Relaxed structures: TiSiC2

Biaxial strain was applied to TiSiC2 in the (0001) plane. Positive strain is tensile. Indices refer to the conventional cell of the ordered crystal (P3m1). The atoms and the rest of the lattice relaxed, so that the only stress is the imposed one.

TiSiC2 (P3m1), relaxed in PBE (VASP):
{"group": "P3m1", "cell": {"a": 3.197, "c": 21.381}, "sites": [["C", "1a", 0, 0, 0.0968], ["C", "1a", 0, 0, 0.5948], ["C", "1b", "1/3", "2/3", 0.3459], ["C", "1b", "1/3", "2/3", 0.7119], ["C", "1b", "1/3", "2/3", 0.9622], ["C", "1c", "2/3", "1/3", 0.2134], ["C", "1c", "2/3", "1/3", 0.4781], ["C", "1c", "2/3", "1/3", 0.8459], ["Si", "1a", 0, 0, 0.5048], ["Si", "1b", "1/3", "2/3", 0.6232], ["Si", "1b", "1/3", "2/3", 0.8729], ["Si", "1c", "2/3", "1/3", 0.1239], ["Ti", "1a", 0, 0, 0.9991], ["Ti", "1b", "1/3", "2/3", 0.2503], ["Ti", "1c", "2/3", "1/3", 0.3803], ["Ti", "1c", "2/3", "1/3", 0.7486]]}

TiSiC2 (P3m1), +1.2% biaxial strain in the (0001) plane, relaxed in PBE (VASP):
{"group": "P3m1", "cell": {"a": 3.235, "c": 21.238}, "sites": [["C", "1a", 0, 0, 0.097], ["C", "1a", 0, 0, 0.5947], ["C", "1b", "1/3", "2/3", 0.3461], ["C", "1b", "1/3", "2/3", 0.7125], ["C", "1b", "1/3", "2/3", 0.9629], ["C", "1c", "2/3", "1/3", 0.2142], ["C", "1c", "2/3", "1/3", 0.4776], ["C", "1c", "2/3", "1/3", 0.846], ["Si", "1a", 0, 0, 0.5042], ["Si", "1b", "1/3", "2/3", 0.6232], ["Si", "1b", "1/3", "2/3", 0.873], ["Si", "1c", "2/3", "1/3", 0.1242], ["Ti", "1a", 0, 0, 0.9989], ["Ti", "1b", "1/3", "2/3", 0.25], ["Ti", "1c", "2/3", "1/3", 0.3793], ["Ti", "1c", "2/3", "1/3", 0.7483]]}

TiSiC2 (P3m1), +2.4% biaxial strain in the (0001) plane, relaxed in PBE (VASP):
{"group": "P3m1", "cell": {"a": 3.274, "c": 21.092}, "sites": [["C", "1a", 0, 0, 0.0972], ["C", "1a", 0, 0, 0.5946], ["C", "1b", "1/3", "2/3", 0.3462], ["C", "1b", "1/3", "2/3", 0.7131], ["C", "1b", "1/3", "2/3", 0.9636], ["C", "1c", "2/3", "1/3", 0.2151], ["C", "1c", "2/3", "1/3", 0.4771], ["C", "1c", "2/3", "1/3", 0.8461], ["Si", "1a", 0, 0, 0.5035], ["Si", "1b", "1/3", "2/3", 0.6232], ["Si", "1b", "1/3", "2/3", 0.8731], ["Si", "1c", "2/3", "1/3", 0.1245], ["Ti", "1a", 0, 0, 0.9987], ["Ti", "1b", "1/3", "2/3", 0.2497], ["Ti", "1c", "2/3", "1/3", 0.3783], ["Ti", "1c", "2/3", "1/3", 0.7479]]}

TiSiC2 (P3m1), +3.6% biaxial strain in the (0001) plane, relaxed in PBE (VASP):
{"group": "P3m1", "cell": {"a": 3.312, "c": 20.943}, "sites": [["C", "1a", 0, 0, 0.0975], ["C", "1a", 0, 0, 0.5945], ["C", "1b", "1/3", "2/3", 0.3463], ["C", "1b", "1/3", "2/3", 0.7137], ["C", "1b", "1/3", "2/3", 0.9644], ["C", "1c", "2/3", "1/3", 0.2161], ["C", "1c", "2/3", "1/3", 0.4765], ["C", "1c", "2/3", "1/3", 0.8462], ["Si", "1a", 0, 0, 0.5028], ["Si", "1b", "1/3", "2/3", 0.6233], ["Si", "1b", "1/3", "2/3", 0.8733], ["Si", "1c", "2/3", "1/3", 0.1248], ["Ti", "1a", 0, 0, 0.9985], ["Ti", "1b", "1/3", "2/3", 0.2495], ["Ti", "1c", "2/3", "1/3", 0.3771], ["Ti", "1c", "2/3", "1/3", 0.7476]]}

TiSiC2 (P3m1), +3.6% biaxial strain in the (0001) plane, other dimensions held, relaxed in PBE (VASP):
{"group": "P3m1", "cell": {"a": 3.312, "c": 21.381}, "sites": [["C", "1a", 0, 0, 0.0971], ["C", "1a", 0, 0, 0.5946], ["C", "1b", "1/3", "2/3", 0.3461], ["C", "1b", "1/3", "2/3", 0.713], ["C", "1b", "1/3", "2/3", 0.9637], ["C", "1c", "2/3", "1/3", 0.2152], ["C", "1c", "2/3", "1/3", 0.4769], ["C", "1c", "2/3", "1/3", 0.8459], ["Si", "1a", 0, 0, 0.5037], ["Si", "1b", "1/3", "2/3", 0.6234], ["Si", "1b", "1/3", "2/3", 0.8734], ["Si", "1c", "2/3", "1/3", 0.1247], ["Ti", "1a", 0, 0, 0.9986], ["Ti", "1b", "1/3", "2/3", 0.2498], ["Ti", "1c", "2/3", "1/3", 0.3781], ["Ti", "1c", "2/3", "1/3", 0.7478]]}
